Crystal record: ZnCd3Se4O12 (P-1)

This crystal was modelled from CdSeO3 (Pnma) by replacing 25% of the Cd by Zn in an ordered pattern.

The geometry is from PBEsol (Quantum ESPRESSO, 45 Ry cutoff) under symmetry constraints. Single-point runs followed with the hybrid HSE06 (VASP). Values from the machine-learned potential SevenNet-0 follow a separate relaxation.

Computing times, on virtual CPUs of a shared server
Method | k-points | One run
PBEsol (Quantum ESPRESSO) | 3×3×4 | 2.4 min on 8 CPUs
r2SCAN (VASP) | 3×3×4 | not given
HSE06 (VASP) | 2×2×2 | not given
SevenNet-0 | n/a | under 1 s on 1 CPU
One run is the wall time to compute the 20-atom cell from scratch, at fixed geometry with those k-points, plus any analysis of its bands, orbitals and charges, which differs between methods.

The HSE06 k-mesh misses a band edge, which was reached by a step of 0.13 eV along the PBEsol bands. In PBEsol, the conduction edge lies off the points of symmetry and was only roughly located, which at times puts the electron mass 10% or more off.

Property | Method and value
Band gap (eV) | PBEsol gives 3.24, HSE06 gives 4.78
Formation energy (eV/atom) | PBEsol gives −1.060, SevenNet-0 gives −1.035
Volume per atom (Å³) | PBEsol gives 12.95, SevenNet-0 gives 13.83
Bulk modulus (GPa) | SevenNet-0 gives 69
Harmonic-mean electron mass (m_e) | PBEsol gives 0.685

In PBEsol the gap is indirect; the valence edge is mainly O p.

At 0 K, SevenNet-0 finds no imaginary vibration in a supercell of 80 atoms. Its PBEsol energy of mixing from CdSeO3 and ZnSeO3 in the Pnma structure is +5 meV/atom.

data_ZnCd3Se4O12
_symmetry_space_group_name_H-M 'P-1'
_symmetry_Int_Tables_number 2
_cell_length_a 5.22
_cell_length_b 6.187
_cell_length_c 8.023
_cell_angle_alpha 89.28
_cell_angle_beta 89.75
_cell_angle_gamma 89.57
loop_
_atom_site_label
_atom_site_fract_x
_atom_site_fract_y
_atom_site_fract_z
O1 0.6538 0.1658 0.4235
O2 0.1229 0.3067 0.5793
O3 0.1318 0.3251 0.9113
O4 0.6302 0.1702 0.0943
O5 0.1972 0.0898 0.2679
O6 0.3057 0.5898 0.2504
Se1 0.5172 0.0187 0.2628
Se2 0.0161 0.4692 0.7409
Zn1 0 0 0.5
Cd1 0.5 0.5 0.5
Cd2 0.5 0.5 0
Cd3 0 0 0